Crystal record: Mg4Bi (P-3m1)

Mg4Bi was built from In4Bi (P-3m1) by replacing In by Mg.

Method
r2SCAN: meta-GGA DFT (our DFT code), gave the structure
PET-OMat-S: machine-learned potential, relaxed for itself
BEEF-vdW: plane-wave DFT (VASP), relaxed for itself

Computing times, on virtual CPUs of a shared Intel Xeon server
Method | k-points | One run
r2SCAN (our DFT code) | 13×13×3 | 86 s on 1 CPU
BEEF-vdW (VASP) | 13×13×3 | not given
r2SCAN+SOC (our DFT code) | 13×13×3 | 2.2 min on 1 CPU
HSE06 (our DFT code) | 11×11×3 | 96 s on 4 CPUs
PET-OMat-S | n/a | under 1 s on 1 CPU
One run is the wall time to compute the 5-atom cell from scratch, at fixed geometry with those k-points, plus any analysis of its bands, orbitals and charges, which differs between methods.

BEEF-vdW is a GGA with nonlocal correlation for dispersion forces, fitted with surface chemistry in mind. The density of states is a broadened average over interpolated bands, and can be 20% or more from the value at the Fermi level itself.

Structure
The crystal is trigonal (P-3m1). Its primitive cell in POSCAR format:
Mg4Bi
1.0
2.9109 1.6806 0
-2.9109 1.6806 0
0 0 12.6624
Mg Bi
4 1
Direct
0.3333 0.6667 0.2074
0.6667 0.3333 0.7926
0.3333 0.6667 0.5984
0.6667 0.3333 0.4016
0 0 0

Properties
Property | Method and value
Formation energy (eV/atom) | r2SCAN gives 0.033, PET-OMat-S gives 0.006, BEEF-vdW gives 0.033
Volume per atom (Å³) | r2SCAN gives 24.78, PET-OMat-S gives 25.40, BEEF-vdW gives 25.45
Bulk modulus (GPa) | PET-OMat-S gives 40
Density of states at E_F (states/eV per atom) | r2SCAN gives 0.43, BEEF-vdW gives 0.48
Highest phonon at Γ (cm⁻¹) | r2SCAN gives 262, PET-OMat-S gives 284

It has no band gap in r2SCAN. It has none in HSE06 either. With 17×17×4 k-points in place of 13×13×3, r2SCAN gives a density of states at E_F of 0.48 states/eV per atom.

Stability
At 0 K, r2SCAN finds no imaginary vibration at the zone centre. In r2SCAN it is unstable against its elements.